Relaxed structures: La2Fe2GeSi

In La2Fe2GeSi, one Si atom in 4 was replaced by Al, Ga or Sn. All runs used one cell of 24 atoms, in which the atoms and the lattice relaxed.

La2Fe2GeSi (P4mm), relaxed in r2SCAN:
{"group": "P4mm", "cell": {"a": 4.133, "c": 7.16}, "sites": [["Fe", "2c", 0, 0.5, 0.3053], ["Ge", "1a", 0, 0, 0.4743], ["La", "1a", 0, 0, 0.0057], ["La", "1b", 0.5, 0.5, 0.6123], ["Si", "1b", 0.5, 0.5, 0.1565]]}

La2Fe2GeSi (P4mm), relaxed in PBEsol:
{"group": "P4mm", "cell": {"a": 4.093, "c": 6.982}, "sites": [["Fe", "2c", 0, 0.5, 0.3052], ["Ge", "1a", 0, 0, 0.4796], ["La", "1a", 0, 0, 0.9987], ["La", "1b", 0.5, 0.5, 0.6201], ["Si", "1b", 0.5, 0.5, 0.1507]]}

La2Fe2GeSi (P4mm), relaxed in r2SCAN+SOC:
{"group": "P4mm", "cell": {"a": 4.135, "c": 7.149}, "sites": [["Fe", "2c", 0, 0.5, 0.3053], ["Ge", "1a", 0, 0, 0.4745], ["La", "1a", 0, 0, 0.0054], ["La", "1b", 0.5, 0.5, 0.6126], ["Si", "1b", 0.5, 0.5, 0.1564]]}

Al substituting for Si in La2Fe2GeSi (P4mm), 1 in 4, relaxed in r2SCAN:
{"group": "I4mm", "cell": {"a": 8.341, "c": 14.201}, "sites": [["Al", "2a", 0, 0, 0.676], ["Fe", "8d", 0, 0.2499, 0.0973], ["Fe", "8d", 0, 0.2568, 0.5954], ["Ge", "8c", 0.2498, 0.2498, 0.0129], ["La", "2a", 0, 0, 0.4465], ["La", "2a", 0, 0, 0.9439], ["La", "4b", 0, 0.5, 0.4437], ["La", "8c", 0.2458, 0.2458, 0.2474], ["Si", "2a", 0, 0, 0.1707], ["Si", "4b", 0, 0.5, 0.1725]]}

Al substituting for Si in La2Fe2GeSi (P4mm), 1 in 4, relaxed in PBEsol:
{"group": "I4mm", "cell": {"a": 8.256, "c": 13.873}, "sites": [["Al", "2a", 0, 0, 0.6784], ["Fe", "8d", 0, 0.2502, 0.0975], ["Fe", "8d", 0, 0.2568, 0.5953], ["Ge", "8c", 0.2498, 0.2498, 0.0104], ["La", "2a", 0, 0, 0.4424], ["La", "2a", 0, 0, 0.9412], ["La", "4b", 0, 0.5, 0.4399], ["La", "8c", 0.2459, 0.2459, 0.2506], ["Si", "2a", 0, 0, 0.1734], ["Si", "4b", 0, 0.5, 0.1754]]}

Al substituting for Si in La2Fe2GeSi (P4mm), 1 in 4, relaxed in r2SCAN+SOC:
{"group": "I4mm", "cell": {"a": 8.344, "c": 14.175}, "sites": [["Al", "2a", 0, 0, 0.6761], ["Fe", "8d", 0, 0.2499, 0.0973], ["Fe", "8d", 0, 0.2567, 0.5954], ["Ge", "8c", 0.2499, 0.2499, 0.0128], ["La", "2a", 0, 0, 0.4462], ["La", "2a", 0, 0, 0.9439], ["La", "4b", 0, 0.5, 0.4435], ["La", "8c", 0.2458, 0.2458, 0.2475], ["Si", "2a", 0, 0, 0.1708], ["Si", "4b", 0, 0.5, 0.1725]]}

Ga substituting for Si in La2Fe2GeSi (P4mm), 1 in 4, relaxed in r2SCAN:
{"group": "I4mm", "cell": {"a": 8.335, "c": 14.162}, "sites": [["Fe", "8d", 0, 0.2497, 0.0973], ["Fe", "8d", 0, 0.2557, 0.5956], ["Ga", "2a", 0, 0, 0.6802], ["Ge", "8c", 0.2495, 0.2495, 0.0124], ["La", "2a", 0, 0, 0.4465], ["La", "2a", 0, 0, 0.9431], ["La", "4b", 0, 0.5, 0.4432], ["La", "8c", 0.2469, 0.2469, 0.247], ["Si", "2a", 0, 0, 0.1715], ["Si", "4b", 0, 0.5, 0.172]]}

Ga substituting for Si in La2Fe2GeSi (P4mm), 1 in 4, relaxed in PBEsol:
{"group": "I4mm", "cell": {"a": 8.245, "c": 13.857}, "sites": [["Fe", "8d", 0, 0.2498, 0.0974], ["Fe", "8d", 0, 0.255, 0.5957], ["Ga", "2a", 0, 0, 0.6828], ["Ge", "8c", 0.2496, 0.2496, 0.0099], ["La", "2a", 0, 0, 0.4421], ["La", "2a", 0, 0, 0.9401], ["La", "4b", 0, 0.5, 0.4395], ["La", "8c", 0.2473, 0.2473, 0.2503], ["Si", "2a", 0, 0, 0.1741], ["Si", "4b", 0, 0.5, 0.1747]]}

Ga substituting for Si in La2Fe2GeSi (P4mm), 1 in 4, relaxed in r2SCAN+SOC:
{"group": "I4mm", "cell": {"a": 8.338, "c": 14.135}, "sites": [["Fe", "8d", 0, 0.2497, 0.0973], ["Fe", "8d", 0, 0.2556, 0.5956], ["Ga", "2a", 0, 0, 0.6804], ["Ge", "8c", 0.2495, 0.2495, 0.0123], ["La", "2a", 0, 0, 0.4462], ["La", "2a", 0, 0, 0.943], ["La", "4b", 0, 0.5, 0.4431], ["La", "8c", 0.2468, 0.2468, 0.2471], ["Si", "2a", 0, 0, 0.1716], ["Si", "4b", 0, 0.5, 0.1721]]}

Sn substituting for Si in La2Fe2GeSi (P4mm), 1 in 4, relaxed in r2SCAN:
{"group": "I4mm", "cell": {"a": 8.369, "c": 14.315}, "sites": [["Fe", "8d", 0, 0.251, 0.0959], ["Fe", "8d", 0, 0.2594, 0.5945], ["Ge", "8c", 0.2498, 0.2498, 0.5123], ["La", "2a", 0, 0, 0.4496], ["La", "2a", 0, 0, 0.9445], ["La", "4b", 0, 0.5, 0.4436], ["La", "8c", 0.2383, 0.2383, 0.2468], ["Si", "2a", 0, 0, 0.1658], ["Si", "4b", 0, 0.5, 0.1717], ["Sn", "2a", 0, 0, 0.6923]]}

Sn substituting for Si in La2Fe2GeSi (P4mm), 1 in 4, relaxed in PBEsol:
{"group": "I4mm", "cell": {"a": 8.277, "c": 14.01}, "sites": [["Fe", "8d", 0, 0.2519, 0.0961], ["Fe", "8d", 0, 0.2595, 0.5942], ["Ge", "8c", 0.25, 0.25, 0.0099], ["La", "2a", 0, 0, 0.446], ["La", "2a", 0, 0, 0.9423], ["La", "4b", 0, 0.5, 0.4396], ["La", "8c", 0.2389, 0.2389, 0.2503], ["Si", "2a", 0, 0, 0.1681], ["Si", "4b", 0, 0.5, 0.1751], ["Sn", "2a", 0, 0, 0.6935]]}

Sn substituting for Si in La2Fe2GeSi (P4mm), 1 in 4, relaxed in r2SCAN+SOC:
{"group": "I4mm", "cell": {"a": 8.37, "c": 14.302}, "sites": [["Fe", "8d", 0, 0.2509, 0.0959], ["Fe", "8d", 0, 0.2594, 0.5946], ["Ge", "8c", 0.2498, 0.2498, 0.5123], ["La", "2a", 0, 0, 0.4495], ["La", "2a", 0, 0, 0.9444], ["La", "4b", 0, 0.5, 0.4436], ["La", "8c", 0.2384, 0.2384, 0.2469], ["Si", "2a", 0, 0, 0.1659], ["Si", "4b", 0, 0.5, 0.1717], ["Sn", "2a", 0, 0, 0.6924]]}
